Computed properties of WV7N8 (P-3m1)

This crystal was built from WMo7N8 (P3m1; itself made from MoN by substitution) by replacing Mo by V.

We optimised the atoms and lattice with plane-wave PBEsol in VASP, keeping the symmetry. For comparison we relaxed it with the machine-learned potential PET-OMat-S.

Computing times, on virtual CPUs of a shared server
Method | k-points | One run
PBEsol (VASP) | 6×6×5 | 2.6 min on 4 CPUs
PET-OMat-S | n/a | under 1 s on 1 CPU
One run is the wall time to compute the 16-atom cell from scratch, at fixed geometry with those k-points, plus any analysis of its bands, orbitals and charges, which differs between methods.

The density of states is a broadened average over interpolated bands, and can be 20% or more from the value at the Fermi level itself.

Method | Formation energy (eV/atom) | Volume per atom (Å³) | Bulk modulus (GPa) | Density of states within 0.4 eV of E_F (states/eV per atom)
PBEsol | −1.195 | 8.64 | n/a | 0.41
PET-OMat-S | −1.006 | 8.95 | 326 | n/a

It has no band gap in PBEsol, and the states at the Fermi level are mainly V d.

At 0 K, PET-OMat-S finds no imaginary vibration in a supercell of 32 atoms.

data_WV7N8
_symmetry_space_group_name_H-M 'P-3m1'
_symmetry_Int_Tables_number 164
_cell_length_a 5.47
_cell_length_b 5.47
_cell_length_c 5.332
_cell_angle_alpha 90
_cell_angle_beta 90
_cell_angle_gamma 120
loop_
_atom_site_label
_atom_site_fract_x
_atom_site_fract_y
_atom_site_fract_z
N1 0.3373 0.1687 0.2549
N2 0.3333 0.6667 0.2505
V1 0 0.5 0
V2 0 0.5 0.5
V3 0 0 0.5
W1 0 0 0